Relaxed structures: Ti2Mo2SeTe7

Biaxial strain was applied to Ti2Mo2SeTe7 in the (0001) plane. Positive strain is tensile. The atoms and the rest of the lattice relaxed, so that the only stress is the imposed one.

Ti2Mo2SeTe7 (P3m1), relaxed in rev-vdW-DF2 (Quantum ESPRESSO):
{"group": "P3m1", "cell": {"a": 3.608, "c": 27.365}, "sites": [["Mo", "1b", "1/3", "2/3", 0.1269], ["Mo", "1b", "1/3", "2/3", 0.621], ["Se", "1b", "1/3", "2/3", 0.4374], ["Te", "1b", "1/3", "2/3", 0.3142], ["Te", "1b", "1/3", "2/3", 0.8076], ["Te", "1b", "1/3", "2/3", 0.9402], ["Te", "1c", "2/3", "1/3", 0.0614], ["Te", "1c", "2/3", "1/3", 0.1924], ["Te", "1c", "2/3", "1/3", 0.5554], ["Te", "1c", "2/3", "1/3", 0.6864], ["Ti", "1c", "2/3", "1/3", 0.3832], ["Ti", "1c", "2/3", "1/3", 0.8739]]}

Ti2Mo2SeTe7 (P3m1), relaxed in LDA (SIESTA):
{"group": "P3m1", "cell": {"a": 3.557, "c": 26.634}, "sites": [["Mo", "1b", "1/3", "2/3", 0.1278], ["Mo", "1b", "1/3", "2/3", 0.6202], ["Se", "1b", "1/3", "2/3", 0.4389], ["Te", "1b", "1/3", "2/3", 0.3128], ["Te", "1b", "1/3", "2/3", 0.8059], ["Te", "1b", "1/3", "2/3", 0.9417], ["Te", "1c", "2/3", "1/3", 0.0605], ["Te", "1c", "2/3", "1/3", 0.1951], ["Te", "1c", "2/3", "1/3", 0.5528], ["Te", "1c", "2/3", "1/3", 0.6874], ["Ti", "1c", "2/3", "1/3", 0.383], ["Ti", "1c", "2/3", "1/3", 0.8738]]}

Ti2Mo2SeTe7 (P3m1), -0.8% biaxial strain in the (0001) plane, relaxed in rev-vdW-DF2 (Quantum ESPRESSO):
{"group": "P3m1", "cell": {"a": 3.579, "c": 27.597}, "sites": [["Mo", "1b", "1/3", "2/3", 0.1266], ["Mo", "1b", "1/3", "2/3", 0.6209], ["Se", "1b", "1/3", "2/3", 0.4376], ["Te", "1b", "1/3", "2/3", 0.3148], ["Te", "1b", "1/3", "2/3", 0.8075], ["Te", "1b", "1/3", "2/3", 0.9401], ["Te", "1c", "2/3", "1/3", 0.0613], ["Te", "1c", "2/3", "1/3", 0.1921], ["Te", "1c", "2/3", "1/3", 0.5555], ["Te", "1c", "2/3", "1/3", 0.6862], ["Ti", "1c", "2/3", "1/3", 0.3836], ["Ti", "1c", "2/3", "1/3", 0.8738]]}

Ti2Mo2SeTe7 (P3m1), -0.8% biaxial strain in the (0001) plane, relaxed in LDA (SIESTA):
{"group": "P3m1", "cell": {"a": 3.529, "c": 26.808}, "sites": [["Mo", "1b", "1/3", "2/3", 0.1277], ["Mo", "1b", "1/3", "2/3", 0.6201], ["Se", "1b", "1/3", "2/3", 0.4391], ["Te", "1b", "1/3", "2/3", 0.3131], ["Te", "1b", "1/3", "2/3", 0.8058], ["Te", "1b", "1/3", "2/3", 0.9418], ["Te", "1c", "2/3", "1/3", 0.0604], ["Te", "1c", "2/3", "1/3", 0.195], ["Te", "1c", "2/3", "1/3", 0.5527], ["Te", "1c", "2/3", "1/3", 0.6873], ["Ti", "1c", "2/3", "1/3", 0.3832], ["Ti", "1c", "2/3", "1/3", 0.8738]]}

Ti2Mo2SeTe7 (P3m1), -1.6% biaxial strain in the (0001) plane, relaxed in rev-vdW-DF2 (Quantum ESPRESSO):
{"group": "P3m1", "cell": {"a": 3.55, "c": 27.813}, "sites": [["Mo", "1b", "1/3", "2/3", 0.1266], ["Mo", "1b", "1/3", "2/3", 0.6207], ["Se", "1b", "1/3", "2/3", 0.4379], ["Te", "1b", "1/3", "2/3", 0.3151], ["Te", "1b", "1/3", "2/3", 0.8073], ["Te", "1b", "1/3", "2/3", 0.94], ["Te", "1c", "2/3", "1/3", 0.0614], ["Te", "1c", "2/3", "1/3", 0.192], ["Te", "1c", "2/3", "1/3", 0.5554], ["Te", "1c", "2/3", "1/3", 0.686], ["Ti", "1c", "2/3", "1/3", 0.3839], ["Ti", "1c", "2/3", "1/3", 0.8737]]}

Ti2Mo2SeTe7 (P3m1), -1.6% biaxial strain in the (0001) plane, relaxed in LDA (SIESTA):
{"group": "P3m1", "cell": {"a": 3.5, "c": 27.041}, "sites": [["Mo", "1b", "1/3", "2/3", 0.1274], ["Mo", "1b", "1/3", "2/3", 0.62], ["Se", "1b", "1/3", "2/3", 0.4394], ["Te", "1b", "1/3", "2/3", 0.3135], ["Te", "1b", "1/3", "2/3", 0.8056], ["Te", "1b", "1/3", "2/3", 0.9418], ["Te", "1c", "2/3", "1/3", 0.0604], ["Te", "1c", "2/3", "1/3", 0.1946], ["Te", "1c", "2/3", "1/3", 0.5528], ["Te", "1c", "2/3", "1/3", 0.6871], ["Ti", "1c", "2/3", "1/3", 0.3837], ["Ti", "1c", "2/3", "1/3", 0.8737]]}

Ti2Mo2SeTe7 (P3m1), -2.4% biaxial strain in the (0001) plane, relaxed in rev-vdW-DF2 (Quantum ESPRESSO):
{"group": "P3m1", "cell": {"a": 3.521, "c": 28.02}, "sites": [["Mo", "1b", "1/3", "2/3", 0.1267], ["Mo", "1b", "1/3", "2/3", 0.6205], ["Se", "1b", "1/3", "2/3", 0.4382], ["Te", "1b", "1/3", "2/3", 0.3154], ["Te", "1b", "1/3", "2/3", 0.8071], ["Te", "1b", "1/3", "2/3", 0.9401], ["Te", "1c", "2/3", "1/3", 0.0615], ["Te", "1c", "2/3", "1/3", 0.192], ["Te", "1c", "2/3", "1/3", 0.5552], ["Te", "1c", "2/3", "1/3", 0.6857], ["Ti", "1c", "2/3", "1/3", 0.3842], ["Ti", "1c", "2/3", "1/3", 0.8736]]}

Ti2Mo2SeTe7 (P3m1), -2.4% biaxial strain in the (0001) plane, relaxed in LDA (SIESTA):
{"group": "P3m1", "cell": {"a": 3.472, "c": 27.285}, "sites": [["Mo", "1b", "1/3", "2/3", 0.1271], ["Mo", "1b", "1/3", "2/3", 0.62], ["Se", "1b", "1/3", "2/3", 0.4399], ["Te", "1b", "1/3", "2/3", 0.3139], ["Te", "1b", "1/3", "2/3", 0.8054], ["Te", "1b", "1/3", "2/3", 0.9416], ["Te", "1c", "2/3", "1/3", 0.0602], ["Te", "1c", "2/3", "1/3", 0.1942], ["Te", "1c", "2/3", "1/3", 0.5529], ["Te", "1c", "2/3", "1/3", 0.6869], ["Ti", "1c", "2/3", "1/3", 0.3843], ["Ti", "1c", "2/3", "1/3", 0.8735]]}

Ti2Mo2SeTe7 (P3m1), -2.4% biaxial strain in the (0001) plane, other dimensions held, relaxed in rev-vdW-DF2 (Quantum ESPRESSO):
{"group": "P3m1", "cell": {"a": 3.521, "c": 27.361}, "sites": [["Mo", "1b", "1/3", "2/3", 0.1272], ["Mo", "1b", "1/3", "2/3", 0.6203], ["Se", "1b", "1/3", "2/3", 0.4389], ["Te", "1b", "1/3", "2/3", 0.3139], ["Te", "1b", "1/3", "2/3", 0.806], ["Te", "1b", "1/3", "2/3", 0.9413], ["Te", "1c", "2/3", "1/3", 0.0606], ["Te", "1c", "2/3", "1/3", 0.1939], ["Te", "1c", "2/3", "1/3", 0.5537], ["Te", "1c", "2/3", "1/3", 0.6869], ["Ti", "1c", "2/3", "1/3", 0.3837], ["Ti", "1c", "2/3", "1/3", 0.8736]]}

Ti2Mo2SeTe7 (P3m1), -2.4% biaxial strain in the (0001) plane, other dimensions held, relaxed in LDA (SIESTA):
{"group": "P3m1", "cell": {"a": 3.472, "c": 26.636}, "sites": [["Mo", "1b", "1/3", "2/3", 0.128], ["Mo", "1b", "1/3", "2/3", 0.6197], ["Se", "1b", "1/3", "2/3", 0.4402], ["Te", "1b", "1/3", "2/3", 0.3123], ["Te", "1b", "1/3", "2/3", 0.8045], ["Te", "1b", "1/3", "2/3", 0.9429], ["Te", "1c", "2/3", "1/3", 0.0596], ["Te", "1c", "2/3", "1/3", 0.1964], ["Te", "1c", "2/3", "1/3", 0.5513], ["Te", "1c", "2/3", "1/3", 0.688], ["Ti", "1c", "2/3", "1/3", 0.3833], ["Ti", "1c", "2/3", "1/3", 0.8737]]}
